Relaxed structures: SiSSe

Sheets with different numbers of (0001) layers were taken from layered SiSSe, stacked as in the bulk. Each sheet stands free in vacuum, and its atoms and in-plane lattice relaxed.

A sheet of SiSSe (P3m1), 4 layers, relaxed in PBE+D3(BJ) (GPAW):
12
Lattice="3.3744 0 0 -1.6872 2.9223 0 0 0 33.3808" pbc="T T F"
S 0 0 6.468
Si 0 1.948 7.775
Se 1.687 0.974 9.233
S 0 0 12.365
Si 0 1.948 13.67
Se 1.687 0.974 15.126
S 0 0 18.255
Si 0 1.948 19.559
Se 1.687 0.974 21.016
S 0 0 24.149
Si 0 1.948 25.453
Se 1.687 0.974 26.912
